Relaxed structures: LuVO4

In LuVO4, one V atom in 4 was replaced by Na, Fe or Au. All runs used one cell of 24 atoms, in which the atoms and the lattice relaxed.

Na substituting for V in LuVO4 (C2/c), 1 in 4, spin-polarized, relaxed in HSE06:
24
Lattice="-3.614 -5.5646 0.008 -3.614 5.5646 0.008 -0.0979 0 -7.2188" pbc="T T T"
O -2.806 2.425 -6.854
O -2.436 -0.486 -6.544
Lu -0.989 1.321 -6.314
Na -4.603 1.377 -6.306
O -6.77 -0.486 -6.069
O -2.787 -3.14 -5.767
O -5.162 -2.368 -4.936
V -2.859 4.192 -4.626
O -4.166 0.331 -4.486
Lu -2.799 -1.392 -4.39
O -4.274 3.304 -4.174
O -1.358 0.485 -4.1
O -5.993 -0.458 -3.258
O -3.15 -3.261 -3.098
V -0.94 1.389 -2.705
Lu -4.554 1.501 -2.697
O -2.345 2.303 -2.304
O -3.115 -0.458 -2.136
O -0.522 0.485 -1.31
O -4.834 3.304 -1.22
Lu -6.31 -1.392 -1.004
O -4.942 0.331 -0.908
V -2.635 -1.373 -0.776
O -3.946 -2.368 -0.458

Na substituting for V in LuVO4 (C2/c), 1 in 4, spin-polarized, relaxed in PBEsol:
24
Lattice="-3.6236 -5.5242 0.0453 -3.6236 5.5242 0.0453 -0.0225 0 -6.9654" pbc="T T T"
O -2.379 -0.341 -6.312
Lu -0.926 1.36 -6.083
O -2.68 2.69 -6.143
O -2.795 -2.834 -5.978
Na -4.549 1.494 -6.038
O -6.719 -0.341 -5.764
V -2.86 4.03 -4.56
O -4.918 -2.39 -4.524
Lu -2.821 -1.38 -4.254
O -4.196 0.269 -4.289
O -4.323 3.255 -4.058
O -1.358 0.457 -3.944
O -6.01 -0.611 -3.096
O -3.038 -3.301 -3.006
V -4.538 -4.105 -2.555
Lu -4.538 1.42 -2.555
O -2.414 2.223 -2.15
O -3.066 -0.611 -2.015
O -0.471 0.457 -1.257
O -4.752 3.255 -1.052
Lu -6.255 -1.38 -0.857
O -4.88 0.269 -0.822
O -4.158 -2.39 -0.587
V -2.593 -1.494 -0.597

Na substituting for V in LuVO4 (C2/c), 1 in 4, spin-polarized, relaxed in r2SCAN:
24
Lattice="-3.5929 -5.5373 0.0143 -3.5929 5.5373 0.0143 -0.0847 0 -7.1937" pbc="T T T"
O -2.776 2.453 -6.75
O -2.427 -0.454 -6.51
Lu -0.972 1.327 -6.291
Na -4.565 1.369 -6.277
O -6.703 -0.454 -6.043
O -2.762 -3.084 -5.817
O -5.083 -2.363 -4.881
V -2.84 4.17 -4.609
O -4.177 0.309 -4.458
Lu -2.804 -1.391 -4.399
O -4.26 3.276 -4.167
O -1.344 0.466 -4.105
O -5.975 -0.457 -3.203
O -3.106 -3.245 -3.082
V -0.93 1.373 -2.694
Lu -4.523 1.477 -2.68
O -2.347 2.292 -2.292
O -3.071 -0.457 -2.156
O -0.516 0.466 -1.283
O -4.786 3.276 -1.192
Lu -6.242 -1.391 -0.961
O -4.869 0.309 -0.902
V -2.613 -1.367 -0.765
O -3.963 -2.363 -0.479

Fe substituting for V in LuVO4 (C2/c), 1 in 4, spin-polarized, relaxed in HSE06:
24
Lattice="-3.5502 -5.5195 0.0585 -3.5502 5.5195 0.0585 0.0061 0 -6.9542" pbc="T T T"
O -2.255 -0.548 -6.388
O -2.908 2.198 -6.446
Lu -0.882 1.344 -6.07
Fe -4.432 1.511 -6.012
O -2.407 -3.321 -5.636
O -6.61 -0.548 -5.636
O -4.054 0.554 -4.677
O -4.78 -2.254 -4.628
Lu -2.662 -1.4 -4.319
V -2.655 4.117 -4.289
O -1.265 0.484 -3.977
O -4.103 3.247 -3.925
O -3.008 -3.239 -2.902
O -5.808 -0.476 -2.846
V -4.436 -4.117 -2.535
Lu -4.436 1.414 -2.535
O -3.063 -0.476 -2.224
O -2.313 2.28 -2.226
O -0.506 0.484 -1.209
O -4.768 3.247 -1.144
V -2.666 -1.402 -0.839
Lu -2.659 4.12 -0.809
O -4.091 -2.254 -0.442
O -4.817 0.554 -0.392

Fe substituting for V in LuVO4 (C2/c), 1 in 4, spin-polarized, relaxed in PBEsol:
24
Lattice="-3.5547 -5.4493 0.0648 -3.5547 5.4493 0.0648 0.0193 0 -6.9005" pbc="T T T"
O -2.876 2.181 -6.379
O -2.248 -0.528 -6.325
Lu -0.872 1.324 -6.022
Fe -4.426 1.509 -5.957
O -2.422 -3.268 -5.6
O -6.605 -0.528 -5.589
O -4.752 -2.25 -4.576
O -4.04 0.532 -4.62
Lu -2.663 -1.372 -4.284
V -2.65 4.045 -4.246
O -1.253 0.465 -3.955
O -4.132 3.187 -3.904
O -2.977 -3.172 -2.86
O -5.812 -0.455 -2.797
V -4.436 -4.041 -2.507
Lu -4.436 1.39 -2.507
O -3.06 -0.455 -2.216
O -2.341 2.277 -2.218
O -0.51 0.465 -1.188
O -4.74 3.187 -1.109
V -2.668 -1.404 -0.832
Lu -6.209 -1.372 -0.729
O -4.12 -2.25 -0.437
O -4.832 0.532 -0.393

Fe substituting for V in LuVO4 (C2/c), 1 in 4, spin-polarized, relaxed in r2SCAN:
24
Lattice="-3.5599 -5.4795 0.0632 -3.5599 5.4795 0.0632 0.0157 0 -6.9339" pbc="T T T"
O -2.255 -0.536 -6.357
O -2.89 2.189 -6.415
Lu -0.876 1.333 -6.051
Fe -4.436 1.513 -5.988
O -2.422 -3.29 -5.624
O -6.618 -0.536 -5.619
O -4.769 -2.254 -4.6
O -4.06 0.538 -4.648
Lu -2.669 -1.381 -4.305
V -2.657 4.076 -4.27
O -1.255 0.472 -3.973
O -4.131 3.21 -3.924
O -2.991 -3.198 -2.878
O -5.824 -0.462 -2.816
V -4.444 -4.072 -2.521
Lu -4.444 1.398 -2.521
O -3.064 -0.462 -2.227
O -2.337 2.282 -2.228
O -0.513 0.472 -1.195
O -4.757 3.21 -1.118
V -2.671 -1.404 -0.836
Lu -6.219 -1.381 -0.737
O -4.118 -2.254 -0.442
O -4.828 0.538 -0.394

Au substituting for V in LuVO4 (C2/c), 1 in 4, relaxed in HSE06:
24
Lattice="-3.701 -5.4367 0.1594 -3.701 5.4367 0.1594 0.2016 0 -6.8405" pbc="T T T"
O -2.627 2.128 -6.438
O -2.222 -0.577 -6.228
Lu -0.749 1.24 -5.946
Au -4.45 1.849 -5.786
O -2.572 -3.309 -5.294
O -6.678 -0.577 -5.345
O -4.817 -2.226 -4.378
O -4.071 0.539 -4.391
Lu -2.747 -1.335 -4.198
O -4.193 3.091 -4.09
V -2.578 3.961 -4.145
O -1.151 0.474 -3.843
O -6.01 -0.478 -2.652
O -3.028 -3.101 -2.586
V -4.551 -3.951 -2.366
Lu -4.551 1.348 -2.366
O -2.373 2.335 -2.305
O -3.091 -0.478 -2.08
O -0.548 0.474 -1.207
V -2.822 -1.476 -0.746
O -4.908 3.091 -0.642
Lu -6.354 -1.335 -0.534
O -4.284 -2.226 -0.354
O -5.03 0.539 -0.341

Au substituting for V in LuVO4 (C2/c), 1 in 4, relaxed in PBEsol:
24
Lattice="-3.7115 -5.3648 0.1597 -3.7115 5.3648 0.1597 0.2053 0 -6.7803" pbc="T T T"
O -2.615 2.101 -6.367
O -2.227 -0.58 -6.178
Lu -0.748 1.207 -5.893
Au -4.46 1.822 -5.733
O -2.593 -3.264 -5.259
O -6.692 -0.58 -5.288
O -4.779 -2.24 -4.299
O -4.077 0.5 -4.33
Lu -2.735 -1.306 -4.159
V -2.566 3.872 -4.075
O -4.242 3.06 -4.035
O -1.149 0.468 -3.807
O -6.025 -0.436 -2.614
O -2.983 -3.021 -2.527
V -4.562 -3.845 -2.343
Lu -4.562 1.341 -2.343
O -2.43 2.344 -2.319
O -3.1 -0.436 -2.072
O -0.553 0.468 -1.198
V -2.848 -1.493 -0.77
O -4.883 3.06 -0.651
Lu -6.39 -1.306 -0.527
O -4.346 -2.24 -0.387
O -5.047 0.5 -0.356

Au substituting for V in LuVO4 (C2/c), 1 in 4, relaxed in r2SCAN:
24
Lattice="-3.7086 -5.4007 0.1573 -3.7086 5.4007 0.1573 0.1987 0 -6.8285" pbc="T T T"
O -2.621 2.115 -6.425
O -2.23 -0.579 -6.215
Lu -0.753 1.221 -5.936
Au -4.462 1.832 -5.778
O -2.594 -3.286 -5.289
O -6.694 -0.579 -5.342
O -4.804 -2.237 -4.35
O -4.082 0.513 -4.369
Lu -2.743 -1.321 -4.188
O -4.229 3.08 -4.061
V -2.578 3.921 -4.12
O -1.153 0.467 -3.841
O -3.006 -3.059 -2.566
O -6.023 -0.449 -2.639
V -4.561 -3.901 -2.364
Lu -4.561 1.348 -2.364
O -2.408 2.342 -2.319
O -3.099 -0.449 -2.089
O -0.553 0.467 -1.202
V -2.836 -1.479 -0.765
O -4.894 3.08 -0.667
Lu -6.38 -1.321 -0.54
O -4.319 -2.237 -0.378
O -5.04 0.513 -0.359
